Relaxed structures: Ga2PAs

Biaxial strain was applied to Ga2PAs in the (11-20) plane. Positive strain is tensile. Indices refer to the conventional cell of the ordered crystal (R3m). On the cubic axes of the simpler crystal in which P and As aren't told apart, (11-20) is of the type {110}. The atoms and the rest of the lattice relaxed, so that the only stress is the imposed one.

Ga2PAs (R3m), -1.5% biaxial strain in the (11-20) plane, relaxed in PBEsol:
{"group": "Cm", "cell": {"a": 6.692, "b": 3.957, "c": 6.694, "beta": 109.46}, "sites": [["As", "2a", 0.3762, 0.5, 0.6249], ["Ga", "2a", 0.0018, 0, 0.0085], ["Ga", "2a", 0.4964, 0, 0.4931], ["P", "2a", 0.3756, 0, 0.1236]]}

Ga2PAs (R3m), -0.75% biaxial strain in the (11-20) plane, relaxed in PBEsol:
{"group": "Cm", "cell": {"a": 6.743, "b": 3.939, "c": 6.745, "beta": 109.46}, "sites": [["As", "2a", 0.3757, 0.5, 0.6252], ["Ga", "2a", 0.0021, 0, 0.008], ["Ga", "2a", 0.497, 0, 0.4927], ["P", "2a", 0.3752, 0, 0.1241]]}

Ga2PAs (R3m), +0.75% biaxial strain in the (11-20) plane, relaxed in PBEsol:
{"group": "Cm", "cell": {"a": 6.845, "b": 3.907, "c": 6.847, "beta": 109.46}, "sites": [["As", "2a", 0.3747, 0.5, 0.6259], ["Ga", "2a", 0.0028, 0, 0.0071], ["Ga", "2a", 0.4978, 0, 0.4919], ["P", "2a", 0.3746, 0, 0.1251]]}

Ga2PAs (R3m), +1.5% biaxial strain in the (11-20) plane, relaxed in PBEsol:
{"group": "Cm", "cell": {"a": 6.896, "b": 3.893, "c": 6.898, "beta": 109.46}, "sites": [["As", "2a", 0.3742, 0.5, 0.6261], ["Ga", "2a", 0.0031, 0, 0.0067], ["Ga", "2a", 0.4982, 0, 0.4916], ["P", "2a", 0.3744, 0, 0.1256]]}

Ga2PAs (R3m), +1.5% biaxial strain in the (11-20) plane, other dimensions held, relaxed in PBEsol:
{"group": "Cm", "cell": {"a": 6.896, "b": 3.922, "c": 6.898, "beta": 109.46}, "sites": [["As", "2a", 0.3745, 0.5, 0.6258], ["Ga", "2a", 0.0029, 0, 0.007], ["Ga", "2a", 0.498, 0, 0.4919], ["P", "2a", 0.3746, 0, 0.1254]]}
